Relaxed structures: Mg5Y6Bi

One point defect at a time was put into Mg5Y6Bi: Mg vacancy (site 2 of 3); Y vacancy (next to 1 Bi, 7 Mg and 6 Y). The perfect cell has 24 atoms. Its lattice was held, and the atoms relaxed.

Mg5Y6Bi (Immm), relaxed in r2SCAN:
{"group": "Immm", "cell": {"a": 5.398, "b": 7.532, "c": 16.212}, "sites": [["Bi", "2c", 0, 0, 0.5], ["Mg", "2b", 0, 0.5, 0.5], ["Mg", "4i", 0, 0, 0.1662], ["Mg", "4j", 0, 0.5, 0.1733], ["Y", "4g", 0, 0.2474, 0], ["Y", "8l", 0, 0.2512, 0.3323]]}

Mg5Y6Bi (Immm), relaxed in PBEsol:
{"group": "Immm", "cell": {"a": 5.335, "b": 7.428, "c": 16.015}, "sites": [["Bi", "2c", 0, 0, 0.5], ["Mg", "2b", 0, 0.5, 0.5], ["Mg", "4i", 0, 0, 0.1662], ["Mg", "4j", 0, 0.5, 0.1724], ["Y", "4g", 0, 0.2475, 0], ["Y", "8l", 0, 0.2515, 0.3321]]}

A neutral Mg vacancy (site 2 of 3) in Mg5Y6Bi (Immm), 24-atom cell, relaxed in r2SCAN:
23
Lattice="5.3977 7.5321 0 5.3977 -7.5321 0 -2.6989 -3.7661 -8.1058" pbc="T T T"
Bi 0 0 -8.057
Y 2.696 -5.587 -8.004
Y 2.701 -1.945 -8.004
Y 5.276 -5.556 -5.388
Y 0.122 -1.976 -5.388
Y 5.292 -1.91 -5.393
Y 5.503 1.91 -5.393
Mg 2.699 3.766 -5.399
Mg 2.732 -7.65 -5.308
Mg 2.666 0.118 -5.308
Y 2.697 -5.594 -2.82
Y 2.701 -1.938 -2.82
Mg 5.439 -3.741 -2.75
Y 8.096 -1.876 -2.703
Mg 0 0 -2.718
Mg 5.398 0 -2.666
Y 2.699 1.876 -2.703
Mg 5.356 3.741 -2.75
Mg 2.665 -0.034 -0.068
Mg 8.131 0.034 -0.068
Y 5.399 -5.65 -0.004
Bi 2.699 -3.766 -0.036
Y 5.397 5.65 -0.004

A neutral Mg vacancy (site 2 of 3) in Mg5Y6Bi (Immm), 24-atom cell, relaxed in PBEsol:
23
Lattice="5.3348 7.4283 0 5.3348 -7.4283 0 -2.6674 -3.7142 -8.0073" pbc="T T T"
Bi 0 0 -7.965
Y 2.666 -5.514 -7.893
Y 2.669 -1.914 -7.893
Mg 2.704 -7.548 -5.257
Y 5.222 -5.477 -5.326
Y 0.112 -1.952 -5.326
Y 5.24 -1.873 -5.329
Mg 2.63 0.12 -5.257
Y 5.43 1.873 -5.329
Mg 2.667 3.714 -5.337
Y 2.667 -5.518 -2.791
Y 2.668 -1.91 -2.791
Mg 5.378 -3.684 -2.696
Y 8.003 -1.849 -2.669
Mg 0 0 -2.69
Y 2.666 1.849 -2.669
Mg 5.292 3.684 -2.696
Mg 5.335 0 -2.619
Mg 2.633 -0.037 -0.072
Mg 8.036 0.037 -0.072
Y 5.336 -5.575 -0.009
Bi 2.667 -3.714 -0.041
Y 5.333 5.575 -0.009

A neutral Y vacancy (next to 1 Bi, 7 Mg and 6 Y) in Mg5Y6Bi (Immm), 24-atom cell, relaxed in r2SCAN (doubtful: the result may have an error that comes from the set-up or the analysis):
23
Lattice="5.3977 7.5321 0 5.3977 -7.5321 0 -2.6989 -3.7661 -8.1058" pbc="T T T"
Mg 5.445 -3.833 -8.053
Bi 5.355 -7.445 -8.05
Y 2.713 -5.587 -7.974
Y 2.681 1.781 -7.944
Y -0.053 -1.976 -5.608
Mg 8.068 -3.707 -5.473
Y 5.477 -1.844 -5.544
Y 5.384 1.881 -5.38
Mg 2.742 -7.58 -5.345
Y 5.426 -5.63 -5.21
Mg 2.74 -3.65 -5.21
Mg 2.688 -0.271 -4.904
Mg 5.091 -3.469 -2.815
Mg 5.626 3.966 -2.827
Y 2.679 -5.769 -2.709
Y 8.085 -1.867 -2.717
Mg 0.196 -0.226 -2.699
Mg 5.216 -0.127 -2.697
Y 2.712 2.1 -2.706
Mg 2.659 -0.151 -0.33
Bi 2.732 -3.645 -0.197
Y 5.398 -5.675 -0.148
Y 5.401 1.87 -0.009

A neutral Y vacancy (next to 1 Bi, 7 Mg and 6 Y) in Mg5Y6Bi (Immm), 24-atom cell, relaxed in PBEsol (doubtful: the result may have an error that comes from the set-up or the analysis):
23
Lattice="5.3348 7.4283 0 5.3348 -7.4283 0 -2.6674 -3.7142 -8.0073" pbc="T T T"
Mg 5.378 -3.78 -7.958
Bi 5.286 -7.338 -7.946
Y 2.68 -5.504 -7.869
Y 2.648 1.754 -7.845
Y -0.054 -1.953 -5.537
Y 5.418 -1.816 -5.478
Mg 7.977 -3.663 -5.408
Mg 2.716 -7.474 -5.298
Y 5.322 1.848 -5.333
Y 5.365 -5.548 -5.151
Mg 2.707 -3.6 -5.136
Mg 2.657 -0.248 -4.873
Mg 5.017 -3.419 -2.758
Mg 5.574 3.897 -2.775
Y 2.658 -5.715 -2.676
Y 7.989 -1.849 -2.688
Mg 0.197 -0.225 -2.665
Mg 5.153 -0.114 -2.657
Y 2.671 2.082 -2.665
Mg 2.629 -0.154 -0.329
Bi 2.701 -3.597 -0.215
Y 5.336 -5.594 -0.139
Y 5.335 1.856 0.001
